Monoclinic Ta2ReS6 from first principles

The starting structure is a calculated one, made by putting other elements into a structure from the Materials Project or the Crystallography Open Database and relaxing it with the learned potential PET-OMat.

r2SCAN+D3(BJ): meta-GGA DFT, gave the structure
HSE06+D3(BJ): hybrid DFT, relaxed for itself
rVV10: plane-wave DFT, relaxed for itself

Computing times, on virtual CPUs of a shared AMD EPYC server
Method | k-points | One run
r2SCAN+D3(BJ) | 7×7×5 | 77 s on 1 CPU
rVV10 | 7×7×5 | 56 s on 1 CPU
r2SCAN+D3(BJ) (second run) | 7×7×5 | 65 s on 1 CPU
HSE06+D3(BJ) | 7×7×5 | 90 s on 4 CPUs
One run is the wall time to compute the 9-atom cell from scratch, at fixed geometry with those k-points, plus any analysis of its bands, orbitals and charges, which differs between methods.

The formation energy's elemental references include the S8 molecule. HSE06+D3(BJ): In tests on layered crystals, this functional made a layer's own lattice about 1% too small, and put the layers about 3% too close. HSE06+D3(BJ) tends to make a metal's bands too wide and its moments too large, so a GGA is often nearer to measurement. The density of states is a broadened average over interpolated bands, and can be 20% or more from the value at the Fermi level itself.

Property | r2SCAN+D3(BJ) | HSE06+D3(BJ) | rVV10
Formation energy (eV/atom) | −1.171 | −1.195 | −1.047
Volume per atom (Å³) | 18.50 | 17.28 | 19.13
Bulk modulus (GPa) | 58 | n/a | 56
Density of states at E_F (states/eV per atom) | 0.35 | 0.28 | 0.40
Shear modulus (GPa) | 38 | n/a | 33
Highest phonon at Γ (cm⁻¹) | n/a | n/a | 383

It has no band gap in r2SCAN+D3(BJ), and the states at the Fermi level are mainly Ta d, S p and Re d. It has none in HSE06+D3(BJ) either.

At 0 K, rVV10 finds no imaginary vibration at the zone centre.

data_Ta2ReS6
_symmetry_space_group_name_H-M 'Cm'
_symmetry_Int_Tables_number 8
_cell_length_a 5.619
_cell_length_b 9.731
_cell_length_c 6.367
_cell_angle_alpha 90
_cell_angle_beta 106.94
_cell_angle_gamma 90
loop_
_atom_site_label
_atom_site_fract_x
_atom_site_fract_y
_atom_site_fract_z
S1 0.2579 0 0.2538
S2 0.0906 0 0.7457
S3 0.2469 0.337 0.254
S4 0.0789 0.3372 0.7459
Ta1 0.0001 0.1667 0
Re1 0.5 0 0